Crystal record: CaMg2Co6Ni3 (R-3m)

The starting structure is that of CaMg2Ni9 (R-3m), with the Ni on one of its sites replaced by Co.

Method
VASP relaxed the atoms and the lattice in PBE, with PBE PAW potentials (Mg, Ca_pv, Co, Ni_pv), a 520 eV cutoff, Gaussian smearing of 0.1 eV and 7×7×7 k-points along the computed cell's own vectors. The spins are collinear and spin–orbit coupling is left out, so no moment has an orbital part. An atom's moment is the part within a sphere round it, so the atoms' moments needn't add up to the cell's. In a test, such moments on V to Ni lay typically 0.2 to 0.4 μB from measured ordered moments. In a test, a search of spin orders like the one below ended with antiparallel spins for three in four known antiferromagnets, and with parallel ones for seven in eight ferromagnets.

Computing times, on virtual CPUs of a shared Intel Xeon server
Method | k-points | Work | Runs | Total CPU time
PBE (VASP) | 7×7×7 | 1 cell of 12 atoms, relaxed | 6 | 12 h
A total includes any relaxation, mostly from another method's geometry, and further runs for band edges, spin states, other properties or references, whose cells and meshes can differ.

The PBE formation energy is against the pure elements, each relaxed by the same method, and has no fitted corrections. In a test on known compounds, such values lay typically 0.05 eV per atom from measured enthalpies, and over 0.18 in one case of ten. It doesn't show whether the crystal is stable against other compounds.

Structure
The crystal is trigonal (R-3m). Its 12-atom cell in JSON:
{"lattice_angstrom": [[-4.8221, 0.0, 0.0], [2.411, -4.176, 0.0], [2.411, 1.392, 8.0442]], "species": ["Mg", "Mg", "Ca", "Co", "Co", "Co", "Co", "Co", "Co", "Ni", "Ni", "Ni"], "fractional": [[0.2873, 0.1437, 0.431], [0.7127, 0.8563, 0.569], [0.0, 0.0, 0.0], [0.334, 0.4133, 0.7473], [0.334, 0.9207, 0.7473], [0.8266, 0.4133, 0.7473], [0.1734, 0.5867, 0.2527], [0.666, 0.5867, 0.2527], [0.666, 0.0793, 0.2527], [0.0, 0.5, 0.5], [0.6694, 0.3347, 0.0042], [0.3306, 0.6653, 0.9958]]}

Spin moments in μB, in the same order of atoms:
PBE: −0.03 −0.03 −0.14 1.55 1.55 1.55 1.55 1.55 1.55 0.42 0.52 0.52

Results
Net spin moment of the 12-atom cell: PBE gives 10.01 μB
Formation energy: PBE gives −0.024 eV/atom
Volume: PBE gives 13.50 Å³ per atom

In PBE the state given has parallel spins, and no gap or one of under 0.1 eV. Its spins started with sizes of 2.5 μB on Co and 1.5 μB on Ni. The crystal was first relaxed from a start with parallel spins, and two other patterns of signs were then tried at that geometry. The first state is the one given. The nearest other had antiparallel spins that cancel, and lay 4 meV per atom of Co or Ni above it. So small a difference leaves the true order open. The relaxation kept the symmetry of the atoms and their starting spins. Any distortions of under 0.02 Å were then averaged out.